Computed properties of Fe4PtPdNi2 (Cmmm)

The starting structure is that of NiFe (P4/mmm), with 1/4 of the Ni replaced by Pd and 1/4 of the Ni replaced by Pt in one ordered arrangement.

How was it computed?
PBEsol: plane-wave DFT (VASP), gave the structure
HSE06: hybrid DFT (our DFT code), at the PBEsol geometry

Computing times, on virtual CPUs of a shared AMD EPYC server
Method | k-points | One run
PBEsol (VASP) | 7×7×10 | not given
TASK (VASP) | 7×7×10 | not given
r2SCAN+rVV10 (our DFT code) | 7×7×10 | 61 s on 2 CPUs
HSE06 (our DFT code) | 6×6×8 | 2.1 min on 8 CPUs
HSE03 (our DFT code) | 6×6×8 | 80 s on 8 CPUs
PBEsol+DMFT (w2dynamics) | 12×8×8 | not given
One run is the wall time to compute the 8-atom cell from scratch, at fixed geometry with those k-points, plus any analysis of its bands, orbitals and charges, which differs between methods. DMFT's k-points and times are for primitive cells, which can have fewer atoms, and one run covers its bands and all the iterations of its loop.

The anisotropy is the energy with the spins across an axis, as a mean over such directions, less that with them along it. Here that axis is the orthorhombic axis of 10.30 Å. It is the spin-orbit part alone, with no dipolar or shape energy, for a perfectly ordered crystal at 0 K, from the magnetic force theorem on a finer k-mesh than the one listed (in the first method, 14×14×18). In tests on 17 metals, PBEsol gave the measured sign for 16, but came within a factor of two for only 10. HSE06 tends to make a metal's bands too wide and its moments too large, so a GGA is often nearer to measurement. Bulk Fe4PtPdNi2 was computed with parallel spins. At its relaxed geometry under PBEsol, the lower of two antiparallel starts ends about 25 meV per magnetic atom higher, and no other order was tried.

Where are the atoms?
The crystal is orthorhombic (Cmmm). Its primitive cell in fractional coordinates:
a, b, c = 5.769, 5.769, 3.611 Å; α, β, γ = 90°, 90°, 126.48°
Fe 0.6168 0.8834 0
Fe 0.1166 0.3832 0
Fe 0.8834 0.6168 0
Fe 0.3832 0.1166 0
Ni 0.75 0.25 0.5
Ni 0.25 0.75 0.5
Pd 0.5 0.5 0.5
Pt 0 0 0.5

What is known of its stability?
At 0 K, PBEsol in our DFT code finds no imaginary vibration at the zone centre.

What does the calculation predict?
Method | Formation energy (eV/atom) | Spin moment per atom (μB) | Volume per atom (Å³) | Magnetocrystalline anisotropy (positive for an easy axis), in meV/atom
PBEsol | −0.072 | 1.60 | 12.08 | −0.078
HSE06 | n/a | 1.84 | n/a | n/a

It has no band gap in PBEsol, and the states at the Fermi level are mainly Fe d. It has none in HSE06 or HSE03 either. With levels on about a quarter more k-points along each axis than its usual fine mesh, PBEsol gives a magnetocrystalline anisotropy (positive for an easy axis) of −0.067 meV/atom. Dynamical mean-field theory (PBEsol+DMFT in w2dynamics; U = 6.6 eV and J = 0.82 eV on Fe d; U = 8.5 eV and J = 0.93 eV on Ni d; U = 5.1 eV and J = 0.7 eV on Pd d) describes the paramagnet at 600 K. Such results depend on U and J. The paramagnet is a bad metal, in which d electrons of Fe scatter too strongly to form quasiparticles, so it has no mass enhancement. It has unscreened d moments of up to 2.4 μB.